Relaxed structures: CrSi

Biaxial strain was applied to CrSi in the (110) plane. Positive strain is tensile. The atoms and the rest of the lattice relaxed, so that the only stress is the imposed one.

CrSi (P213), -1.5% biaxial strain in the (110) plane, relaxed in r2SCAN (VASP):
{"group": "P2_1", "cell": {"a": 4.547, "b": 4.489, "c": 4.548, "beta": 91.46}, "sites": [["Cr", "2a", 0.1343, 0.889, 0.3908], ["Cr", "2a", 0.3618, 0.6123, 0.8874], ["Si", "2a", 0.1496, 0.0971, 0.9055], ["Si", "2a", 0.3495, 0.4016, 0.4005]]}

CrSi (P213), -1.5% biaxial strain in the (110) plane, relaxed in PBEsol (VASP):
{"group": "P2_1", "cell": {"a": 4.536, "b": 4.479, "c": 4.537, "beta": 91.45}, "sites": [["Cr", "2a", 0.1352, 0.8895, 0.391], ["Cr", "2a", 0.3617, 0.6117, 0.888], ["Si", "2a", 0.1499, 0.0967, 0.9053], ["Si", "2a", 0.349, 0.402, 0.4012]]}

CrSi (P213), +1.5% biaxial strain in the (110) plane, relaxed in r2SCAN (VASP):
{"group": "P2_1", "cell": {"a": 4.57, "b": 4.626, "c": 4.571, "beta": 91.4}, "sites": [["Cr", "2a", 0.1364, 0.3873, 0.8875], ["Cr", "2a", 0.3597, 0.1141, 0.3842], ["Si", "2a", 0.1529, 0.5975, 0.4032], ["Si", "2a", 0.3463, 0.9011, 0.8988]]}

CrSi (P213), +1.5% biaxial strain in the (110) plane, relaxed in PBEsol (VASP):
{"group": "P2_1", "cell": {"a": 4.56, "b": 4.616, "c": 4.561, "beta": 91.39}, "sites": [["Cr", "2a", 0.112, 0.1121, 0.8626], ["Cr", "2a", 0.385, 0.8866, 0.3594], ["Si", "2a", 0.1004, 0.5986, 0.6541], ["Si", "2a", 0.4032, 0.4027, 0.1531]]}

CrSi (P213), +3% biaxial strain in the (110) plane, relaxed in r2SCAN (VASP):
{"group": "P2_1", "cell": {"a": 4.584, "b": 4.694, "c": 4.585, "beta": 92.78}, "sites": [["Cr", "2a", 0.1351, 0.3876, 0.8875], ["Cr", "2a", 0.3566, 0.1153, 0.3811], ["Si", "2a", 0.1539, 0.5967, 0.4044], ["Si", "2a", 0.3446, 0.9005, 0.8962]]}

CrSi (P213), +3% biaxial strain in the (110) plane, relaxed in PBEsol (VASP):
{"group": "P2_1", "cell": {"a": 4.574, "b": 4.684, "c": 4.575, "beta": 92.76}, "sites": [["Cr", "2a", 0.112, 0.112, 0.8633], ["Cr", "2a", 0.3822, 0.8854, 0.3567], ["Si", "2a", 0.1025, 0.5992, 0.6558], ["Si", "2a", 0.4042, 0.4034, 0.1539]]}

CrSi (P213), +3% biaxial strain in the (110) plane, other dimensions held, relaxed in r2SCAN (VASP):
{"group": "P2_1", "cell": {"a": 4.627, "b": 4.694, "c": 4.627, "beta": 91.69}, "sites": [["Cr", "2a", 0.1132, 0.1136, 0.8649], ["Cr", "2a", 0.3823, 0.8848, 0.3599], ["Si", "2a", 0.1015, 0.5986, 0.6541], ["Si", "2a", 0.4039, 0.403, 0.1533]]}

CrSi (P213), +3% biaxial strain in the (110) plane, other dimensions held, relaxed in PBEsol (VASP):
{"group": "P2_1", "cell": {"a": 4.616, "b": 4.684, "c": 4.616, "beta": 91.69}, "sites": [["Cr", "2a", 0.1126, 0.1129, 0.8638], ["Cr", "2a", 0.3835, 0.8856, 0.3597], ["Si", "2a", 0.1005, 0.5983, 0.6543], ["Si", "2a", 0.4038, 0.4032, 0.1533]]}
